Relaxed structures: LiFe6Ga4

Biaxial strain was applied to LiFe6Ga4 in the (0001) plane. Positive strain is tensile. Indices refer to the conventional cell of the ordered crystal (R-3m). The atoms and the rest of the lattice relaxed, so that the only stress is the imposed one.

LiFe6Ga4 (R-3m), -1.5% biaxial strain in the (0001) plane, spin-polarized, relaxed in PBEsol (GPAW):
{"group": "R-3m", "cell": {"a": 4.915, "c": 19.507}, "sites": [["Fe", "18h", 0.0091, 0.5045, 0.107], ["Ga", "6c", 0, 0, 0.1229], ["Ga", "6c", 0, 0, 0.3318], ["Li", "3a", 0, 0, 0]]}

LiFe6Ga4 (R-3m), -3% biaxial strain in the (0001) plane, spin-polarized, relaxed in PBEsol (GPAW):
{"group": "R-3m", "cell": {"a": 4.84, "c": 19.633}, "sites": [["Fe", "18h", 0.0077, 0.5039, 0.1068], ["Ga", "6c", 0, 0, 0.1228], ["Ga", "6c", 0, 0, 0.3321], ["Li", "3a", 0, 0, 0]]}

LiFe6Ga4 (R-3m), -4.5% biaxial strain in the (0001) plane, spin-polarized, relaxed in PBEsol (GPAW):
{"group": "R-3m", "cell": {"a": 4.765, "c": 19.777}, "sites": [["Fe", "18h", 0.0068, 0.5034, 0.1063], ["Ga", "6c", 0, 0, 0.1232], ["Ga", "6c", 0, 0, 0.3323], ["Li", "3a", 0, 0, 0]]}

LiFe6Ga4 (R-3m), -4.5% biaxial strain in the (0001) plane, other dimensions held, spin-polarized, relaxed in PBEsol (GPAW):
{"group": "R-3m", "cell": {"a": 4.765, "c": 19.39}, "sites": [["Fe", "18h", 0.0069, 0.5035, 0.1068], ["Ga", "6c", 0, 0, 0.122], ["Ga", "6c", 0, 0, 0.3323], ["Li", "3a", 0, 0, 0]]}
